Orthorhombic HfAuN from first principles

The starting structure is a calculated one from the Alexandria database (agm002103827).

We optimised the atoms and lattice with plane-wave r2SCAN in our DFT code, keeping the symmetry. For comparison we relaxed it with PBEsol (our DFT code).

Computing times, on virtual CPUs of a shared AMD EPYC server
Method | k-points | One run
r2SCAN (our DFT code) | 11×10×6 | 1.9 min on 1 CPU
r2SCAN (VASP) | 11×10×6 | not given
PBEsol (our DFT code) | 11×10×6 | 72 s on 1 CPU
MVS (VASP) | 11×10×6 | not given
r2SCAN+SOC (our DFT code) | 11×10×6 | 2.4 min on 2 CPUs
HSE06 (our DFT code) | 10×10×6 | 86 s on 8 CPUs
One run is the wall time to compute the 6-atom cell from scratch, at fixed geometry with those k-points, plus any analysis of its bands, orbitals and charges, which differs between methods.

The density of states is a broadened average over interpolated bands, and can be 20% or more from the value at the Fermi level itself.

Property | r2SCAN | PBEsol
Formation energy (eV/atom) | −1.245 | −1.150
Volume per atom (Å³) | 15.96 | 15.62
Bulk modulus (GPa) | n/a | 130
Density of states at E_F (states/eV per atom) | 0.15 | 0.15
Highest phonon at Γ (cm⁻¹) | n/a | 670

It has no band gap in r2SCAN. It has none in HSE06 either.

At 0 K, PBEsol finds no imaginary vibration at the zone centre. The machine-learned potential PET-OMat-S relaxes the crystal into a higher symmetry, or very nearly so.

Orthorhombic, Pmmn (No. 59, origin choice 1), with a = 3.715 Å, b = 4.025 Å, c = 6.403 Å
N 2a (0, 0, 0.522)
Hf 2b (1/2, 0, 0.364)
Au 2a (0, 0, 0.000)